BeAg2SiO4 (I-4)

This crystal was built from BeAg2GeO4 (I-4) by replacing Ge by Si.

We optimised the atoms and lattice with plane-wave r2SCAN in our DFT code, keeping the symmetry. We then ran the hybrid HSE06 (our DFT code) on the result. For comparison we relaxed it with PBEsol (our DFT code) and the machine-learned potential MACE-MPA-0.

Computing times, on virtual CPUs of a shared AMD EPYC server
Method | k-points | One run
r2SCAN (our DFT code) | 11×11×11 | 2.7 min on 1 CPU
r2SCAN (VASP) | 11×11×11 | not given
PBEsol (our DFT code) | 11×11×11 | 1.8 min on 1 CPU
v2-sregTM (VASP) | 11×11×11 | not given
DD-r2SCANH (our DFT code) | 6×6×6 | 89 s on 2 CPUs
HSE06 (our DFT code) | 10×10×10 | 70 s on 8 CPUs
MACE-MPA-0 | n/a | under 1 s on 1 CPU
One run is the wall time to compute the 8-atom cell from scratch, at fixed geometry with those k-points, plus any analysis of its bands, orbitals and charges, which differs between methods. One run of DD-r2SCANH (our DFT code) leaves out the run for its permittivity.

The crystal is tetragonal (I-4). Its primitive cell in fractional coordinates:
a, b, c = 5.09, 5.09, 5.09 Å; α, β, γ = 122.89°, 122.89°, 85.06°
Be 0.5 0.5 0
O 0.5076 0.8758 0.1334
O 0.1242 0.2576 0.6318
O 0.7424 0.3742 0.8666
O 0.6258 0.4924 0.3682
Si 0.75 0.25 0.5
Ag 0 0 0
Ag 0.25 0.75 0.5

Be has 4 O at 1.64 Å; Si has 4 O at 1.64 Å; Ag has 4 O at 2.41 to 2.42 Å.

Property | r2SCAN | HSE06 | PBEsol | MACE-MPA-0
Band gap (eV) | 1.48 | 2.65 | 0.89 | n/a
Formation energy (eV/atom) | −1.936 | n/a | −1.762 | −1.869
Volume per atom (Å³) | 11.10 | n/a | 10.99 | 11.50
Bulk modulus (GPa) | n/a | n/a | n/a | 117
Harmonic-mean electron mass (m_e) | 0.422 | 0.424 | 0.401 | n/a
Harmonic-mean hole mass (m_e) | 2.81 | n/a | 2.65 | n/a

In r2SCAN the gap is indirect; the valence edge is mainly Ag d and O p; the conduction edge is mainly Ag s and O s. The hybrid DD-r2SCANH in our DFT code disagrees on the band gap, giving 3.75 eV.

At 0 K, MACE-MPA-0 finds no imaginary vibration in a supercell of 64 atoms.